Crystal record: NiCuSbAs (P3m1)

This crystal was derived from CoCuSbAs (P3m1; itself made from NiAs by substitution) by replacing Co by Ni.

PBEsol: plane-wave DFT (VASP), gave the structure
PET-OMat-S: machine-learned potential, relaxed for itself

Computing times, on virtual CPUs of a shared server
Method | k-points | One run
PBEsol (VASP) | 12×12×8 | 2.1 min on 2 CPUs
PET-OMat-S | n/a | under 1 s on 1 CPU
One run is the wall time to compute the 4-atom cell from scratch, at fixed geometry with those k-points, plus any analysis of its bands, orbitals and charges, which differs between methods.

The density of states is a broadened average over interpolated bands, and can be 20% or more from the value at the Fermi level itself. The properties listed below are for a state with no moment on Ni. The Fermi velocity is from interpolated bands, which at times puts it 10 to 20% too low.

The crystal is trigonal (P3m1). Its primitive cell in extended XYZ format, in Å:
4
Lattice="3.8878 0 0 -1.9439 3.3669 0 0 0 5.0029" pbc="T T T"
Ni 0 0 4.943
Cu 0 0 2.536
As 1.944 1.122 3.895
Sb 0 2.245 1.133

Formation energy (eV/atom): PBEsol gives −0.157, PET-OMat-S gives −0.124
Volume per atom (Å³): PBEsol gives 16.37, PET-OMat-S gives 17.10
Bulk modulus (GPa): PET-OMat-S gives 99
Density of states at E_F (states/eV per atom): PBEsol gives 0.39
Mean Fermi velocity (10⁵ m/s): PBEsol gives 6.8

It has no band gap in PBEsol.

At 0 K, PET-OMat-S finds no imaginary vibration in a supercell of 32 atoms.